Computed properties of Y2ScAg3S6 (P31m)

This crystal was modelled from YAgS2 (P3m1) by replacing 33.3% of the Y by Sc in an ordered pattern.

Structure relaxed by HSE06 in our DFT code. Relaxed separately: r2SCAN (our DFT code) and the machine-learned potential SevenNet-0+D3(BJ).

Computing times, on virtual CPUs of a shared AMD EPYC server
Method | k-points | One run
HSE06 (our DFT code) | 3×3×3 | 62 s on 2 CPUs
r2SCAN (our DFT code) | 4×4×4 | 46 s on 1 CPU
rSCAN (Quantum ESPRESSO) | 4×4×4 | not given
SCAN+rVV10 (VASP) | 4×4×4 | not given
r2SCANh (VASP) | 2×2×2 | not given
SevenNet-0+D3(BJ) | n/a | under 1 s on 1 CPU
One run is the wall time to compute the 12-atom cell from scratch, at fixed geometry with those k-points, plus any analysis of its bands, orbitals and charges, which differs between methods. Semilocal runs correct the energies, forces and stresses of HSE06 (our DFT code) for a coarse k-mesh, and a single run's time leaves them out.

The formation energy's elemental references include the S8 molecule. The HSE06 k-mesh is coarse, which can put its gap about 0.05 eV off.

The crystal is trigonal (P31m). Its primitive cell in fractional coordinates:
a, b, c = 6.699, 6.846, 6.846 Å; α, β, γ = 120°, 90°, 90°
S 0.3788 0 0.9842
S 0.3788 0.3175 0.6667
S 0.3788 0.6825 0.3492
S 0.8067 0.3223 0.989
S 0.8067 0.6777 0.6667
S 0.8067 0 0.3444
Sc 0.5779 0 0.6667
Y 0.5799 0.3333 0.3333
Y 0.5799 0.6667 0
Ag 0.0114 0 0.0122
Ag 0.0114 0.3455 0.6667
Ag 0.0114 0.6545 0.3212

Property | Method and value
Band gap (eV) | HSE06 gives 2.99, r2SCAN gives 2.23
Formation energy (eV/atom) | HSE06 gives −1.507, r2SCAN gives −1.536, SevenNet-0+D3(BJ) gives −1.380
Volume per atom (Å³) | HSE06 gives 22.66, r2SCAN gives 22.51, SevenNet-0+D3(BJ) gives 21.88
Bulk modulus (GPa) | HSE06 gives 64, r2SCAN gives 68
Harmonic-mean hole mass (m_e) | r2SCAN gives 0.87

In HSE06 the gap is indirect. PBEsol in our DFT code disagrees on the harmonic-mean hole mass, giving 0.55 m_e.

At 0 K, PBEsol in our DFT code finds no imaginary vibration at the zone centre, though SevenNet-0+D3(BJ) finds almost no stiffness against one strain. Its HSE06 energy of mixing from YAgS2 and ScAgS2 in the P3m1 structure is +7 meV/atom.